Relaxed structures: RuNi8

In RuNi8, every Ni atom was replaced by Co or Cu. Each began in the structure of RuNi8, and the atoms and the lattice relaxed within its symmetry.

RuCu8 (I4/mmm), held on the lattice of RuNi8, relaxed in r2SCAN:
{"group": "I4/mmm", "cell": {"a": 7.473, "c": 3.542}, "sites": [["Cu", "8h", 0.1699, 0.1699, 0.5], ["Cu", "8i", 0, 0.3363, 0], ["Ru", "2a", 0, 0, 0]]}

RuCu8 (I4/mmm), held on the lattice of RuNi8, relaxed in PBEsol:
{"group": "I4/mmm", "cell": {"a": 7.437, "c": 3.507}, "sites": [["Cu", "8h", 0.1699, 0.1699, 0.5], ["Cu", "8i", 0, 0.3362, 0], ["Ru", "2a", 0, 0, 0]]}

RuCu8 (I4/mmm), held on the lattice of RuNi8, relaxed in HSE06:
{"group": "I4/mmm", "cell": {"a": 7.721, "c": 3.51}, "sites": [["Cu", "8h", 0.1692, 0.1692, 0.5], ["Cu", "8i", 0, 0.3344, 0], ["Ru", "2a", 0, 0, 0]]}
